Relaxed structures: In4PAsSb2

In In4PAsSb2, every In atom was replaced by Al or Ga. Each began in the structure of In4PAsSb2, and the atoms and the lattice relaxed within its symmetry.

In4PAsSb2 (I-4), relaxed in BEEF-vdW (VASP):
{"group": "I-4", "cell": {"a": 6.405, "c": 12.727}, "sites": [["As", "2b", 0, 0, 0.5], ["In", "8g", 0.2217, 0.2565, 0.3727], ["P", "2c", 0, 0.5, 0.25], ["Sb", "2a", 0, 0, 0], ["Sb", "2d", 0, 0.5, 0.75]]}

Al4PAsSb2 (I-4), relaxed in r2SCAN (our DFT code):
{"group": "I-4", "cell": {"a": 5.879, "c": 11.692}, "sites": [["Al", "8g", 0.218, 0.256, 0.3728], ["As", "2b", 0, 0, 0.5], ["P", "2c", 0, 0.5, 0.25], ["Sb", "2a", 0, 0, 0], ["Sb", "2d", 0, 0.5, 0.75]]}

Al4PAsSb2 (I-4), relaxed in BEEF-vdW (VASP):
{"group": "I-4", "cell": {"a": 5.939, "c": 11.803}, "sites": [["Al", "8g", 0.2172, 0.2571, 0.3725], ["As", "2b", 0, 0, 0.5], ["P", "2c", 0, 0.5, 0.25], ["Sb", "2a", 0, 0, 0], ["Sb", "2d", 0, 0.5, 0.75]]}

Al4PAsSb2 (I-4), relaxed in LDA (CP2K):
{"group": "I-4", "cell": {"a": 5.815, "c": 11.577}, "sites": [["Al", "8g", 0.2187, 0.2561, 0.3728], ["As", "2b", 0, 0, 0.5], ["P", "2c", 0, 0.5, 0.25], ["Sb", "2a", 0, 0, 0], ["Sb", "2d", 0, 0.5, 0.75]]}

Ga4PAsSb2 (I-4), relaxed in r2SCAN (our DFT code):
{"group": "I-4", "cell": {"a": 5.849, "c": 11.631}, "sites": [["As", "2b", 0, 0, 0.5], ["Ga", "8g", 0.219, 0.2566, 0.3727], ["P", "2c", 0, 0.5, 0.25], ["Sb", "2a", 0, 0, 0], ["Sb", "2d", 0, 0.5, 0.75]]}

Ga4PAsSb2 (I-4), relaxed in PBEsol (our DFT code):
{"group": "I-4", "cell": {"a": 5.833, "c": 11.593}, "sites": [["As", "2b", 0, 0, 0.5], ["Ga", "8g", 0.2187, 0.2568, 0.3726], ["P", "2c", 0, 0.5, 0.25], ["Sb", "2a", 0, 0, 0], ["Sb", "2d", 0, 0.5, 0.75]]}

Ga4PAsSb2 (I-4), relaxed in BEEF-vdW (VASP):
{"group": "I-4", "cell": {"a": 5.954, "c": 11.836}, "sites": [["As", "2b", 0, 0, 0.5], ["Ga", "8g", 0.2188, 0.2576, 0.3724], ["P", "2c", 0, 0.5, 0.25], ["Sb", "2a", 0, 0, 0], ["Sb", "2d", 0, 0.5, 0.75]]}

Ga4PAsSb2 (I-4), relaxed in LDA (CP2K):
{"group": "I-4", "cell": {"a": 5.787, "c": 11.514}, "sites": [["As", "2b", 0, 0, 0.5], ["Ga", "8g", 0.2196, 0.2569, 0.3726], ["P", "2c", 0, 0.5, 0.25], ["Sb", "2a", 0, 0, 0], ["Sb", "2d", 0, 0.5, 0.75]]}

Ga4PAsSb2 (I-4), held on the lattice of In4PAsSb2, relaxed in r2SCAN (our DFT code):
{"group": "I-4", "cell": {"a": 6.285, "c": 12.507}, "sites": [["As", "2b", 0, 0, 0.5], ["Ga", "8g", 0.2213, 0.2568, 0.3727], ["P", "2c", 0, 0.5, 0.25], ["Sb", "2a", 0, 0, 0], ["Sb", "2d", 0, 0.5, 0.75]]}

Ga4PAsSb2 (I-4), held on the lattice of In4PAsSb2, relaxed in PBEsol (our DFT code):
{"group": "I-4", "cell": {"a": 6.257, "c": 12.433}, "sites": [["As", "2b", 0, 0, 0.5], ["Ga", "8g", 0.2207, 0.2571, 0.3726], ["P", "2c", 0, 0.5, 0.25], ["Sb", "2a", 0, 0, 0], ["Sb", "2d", 0, 0.5, 0.75]]}

Ga4PAsSb2 (I-4), held on the lattice of In4PAsSb2, relaxed in BEEF-vdW (VASP):
{"group": "I-4", "cell": {"a": 6.405, "c": 12.727}, "sites": [["As", "2b", 0, 0, 0.5], ["Ga", "8g", 0.2206, 0.258, 0.3724], ["P", "2c", 0, 0.5, 0.25], ["Sb", "2a", 0, 0, 0], ["Sb", "2d", 0, 0.5, 0.75]]}
